Relaxed structures: Si3Ge2Sn

In Si3Ge2Sn, one Ge atom in 8 (next to 3 Ge and 1 Si) was replaced by O or As. All runs used one cell of 24 atoms, in which the atoms and the lattice relaxed.

O substituting for Ge (next to 3 Ge and 1 Si) in Si3Ge2Sn (P3m1), 1 in 8, relaxed in PBEsol (GPAW):
24
Lattice="8.0644 0.0041 0.1479 -4.0287 6.9779 0 0.1813 0.1046 9.8794" pbc="T T T"
Si 3.874 2.237 0.656
Si 0.034 2.315 0.676
Si -2.007 5.85 0.676
Si 2.118 5.875 0.651
Sn 0.063 4.688 1.537
Sn 5.978 1.229 1.603
Sn 4.053 4.563 1.603
Sn 1.909 1.102 1.892
Ge 5.468 1.656 4.109
Ge 4.168 3.907 4.109
Ge 0.158 4.743 4.174
Ge 1.851 1.069 4.633
Ge 2.036 3.49 5.153
Ge -1.777 3.626 5.173
Ge 0.012 6.996 5.153
O 0.459 0.265 5.605
Si 0.31 0.179 7.267
Si 2.197 3.652 7.527
Si 0.232 7.055 7.527
Si -1.815 3.604 7.575
Si 0.227 2.433 8.21
Si 4.169 2.407 8.195
Si -1.808 5.958 8.21
Si 2.317 5.99 8.163

As substituting for Ge (next to 3 Ge and 1 Si) in Si3Ge2Sn (P3m1), 1 in 8, relaxed in PBEsol (GPAW):
{"group": "P3m1", "cell": {"a": 8.12, "c": 9.785}, "sites": [["As", "1a", 0, 0, 0.5093], ["Ge", "1b", "1/3", "2/3", 0.4267], ["Ge", "3d", 0.0055, 0.5027, 0.5148], ["Ge", "3d", 0.3417, 0.1709, 0.4302], ["Si", "1a", 0, 0, 0.7564], ["Si", "1c", "2/3", "1/3", 0.0666], ["Si", "1c", "2/3", "1/3", 0.8262], ["Si", "3d", 0.166, 0.332, 0.0629], ["Si", "3d", 0.1668, 0.3336, 0.8232], ["Si", "3d", 0.5001, 0.0002, 0.7603], ["Sn", "1b", "1/3", "2/3", 0.1572], ["Sn", "3d", 0.3322, 0.1661, 0.1611]]}
